Trigonal CsYCl2Br2 from first principles

This crystal was modelled from RbYCl2Br2 (R3m; itself made from BaCl2 by substitution) by replacing Rb by Cs.

The geometry is from r2SCAN (VASP, 450 eV cutoff) under symmetry constraints. Single-point runs followed with G0W0@PBE (VASP). Values from PBEsol (VASP) follow a separate relaxation.

Computing times, on virtual CPUs of a shared Intel Xeon server
Method | k-points | One run
r2SCAN (VASP) | 6×6×6 | not given
PBEsol (VASP) | 6×6×6 | not given
r2SCAN (GPAW) | 6×6×6 | 7.8 min on 6 CPUs
HSE06@PBE (GPAW) | 3×3×3 | 3.7 min on 2 CPUs
G0W0@PBE (VASP) | 3×3×3 | not given
One run is the wall time to compute the 6-atom cell from scratch, at fixed geometry with those k-points, plus any analysis of its bands, orbitals and charges, which differs between methods.

A machine-learned potential finds that this structure, once disturbed, distorts and gains at least 67 meV per atom. The G0W0@PBE gap is rough, as its k-mesh is coarse. The formation energy's elemental references include the Br2 molecule.

The crystal is trigonal (R3m). Its primitive cell in JSON:
{"lattice_angstrom": [[2.5616, 4.4368, 0.0], [-2.5616, 4.4368, 0.0], [0.0, -2.9579, 9.0941]], "species": ["Cl", "Cl", "Br", "Br", "Cs", "Y"], "fractional": [[0.851, 0.851, 0.5529], [0.4026, 0.4026, 0.2077], [0.5995, 0.5995, 0.7984], [0.1438, 0.1438, 0.4313], [0.0048, 0.0048, 0.0145], [0.4984, 0.4984, 0.4952]]}

Band gap (eV): r2SCAN gives 4.55, G0W0@PBE gives 6.41, PBEsol gives 4.00
Formation energy (eV/atom): r2SCAN gives −2.307, PBEsol gives −2.075
Volume per atom (Å³): r2SCAN gives 34.45, PBEsol gives 33.12
Harmonic-mean hole mass (m_e): PBEsol gives 1.43

In r2SCAN the valence edge is mainly Br p and Cl p; the conduction edge is mainly Y d.

At 0 K, the machine-learned potential PET-OMat-S finds it unstable against strain.